Crystal record: NbRuAl2 (P4/mmm)

This crystal was built from NbRhAl2 (P4/mmm) by replacing Rh by Ru.

We optimised the atoms and lattice with plane-wave r2SCAN in our DFT code, keeping the symmetry. For comparison we relaxed it with the hybrid HSE06 (our DFT code).

Computing times, on virtual CPUs of a shared AMD EPYC server
Method | k-points | One run
r2SCAN (our DFT code) | 12×12×5 | 21 s on 1 CPU
MS0 (VASP) | 12×12×5 | not given
revTPSS (VASP) | 12×12×5 | not given
HSE06 (our DFT code) | 10×10×4 | 30 s on 2 CPUs
One run is the wall time to compute the 4-atom cell from scratch, at fixed geometry with those k-points, plus any analysis of its bands, orbitals and charges, which differs between methods.

The plasma energy is the unscreened one, from the bands' slopes on the Fermi surface, which was sampled on a fine grid of its own, and not on the k-mesh. It is not the plasmon's energy, which is shifted by transitions between bands. Among metals that have been measured, Drude fits to optical data mostly come within 10% of such values for simple and noble metals. They are up to about 40% lower for transition metals and their compounds, and lower still for strongly correlated ones. The mean over directions is a root mean square. The resistivity is only the part that phonons cause in a perfect, ordered crystal, by the Boltzmann equation with harmonic phonons and no thermal expansion. In tests, half of 74 compounds measured 1.1 to 2 times r2SCAN's value, or 1.2 to 2.1 times PBEsol's, in part from their defects. A quarter measured more, carbides often several times as much, and a few about a third less than was computed. The mean over directions is the inverse of the mean conductivity, and is near a polycrystal's value. HSE06 tends to make a metal's bands too wide and its moments too large, so a GGA is often nearer to measurement.

The crystal is tetragonal (P4/mmm). Its primitive cell in POSCAR format:
NbRuAl2
1.0
2.9725 0 0
0 2.9725 0
0 0 6.782
Al Nb Ru
2 1 1
Direct
0.5 0.5 0.2924
0.5 0.5 0.7076
0 0 0
0 0 0.5

Formation energy (eV/atom): r2SCAN gives −0.566, HSE06 gives −0.656
Volume per atom (Å³): r2SCAN gives 14.98, HSE06 gives 14.86
Resistivity from phonons at 300 K (mean over directions), in μΩ cm: r2SCAN gives 17.0
Drude plasma energy (mean over directions), in eV: r2SCAN gives 5.43

It has no band gap in r2SCAN, and the states at the Fermi level are mainly Nb d and Ru d. It has none in HSE06 either.

At 0 K, r2SCAN finds no imaginary vibration in a supercell of 128 atoms.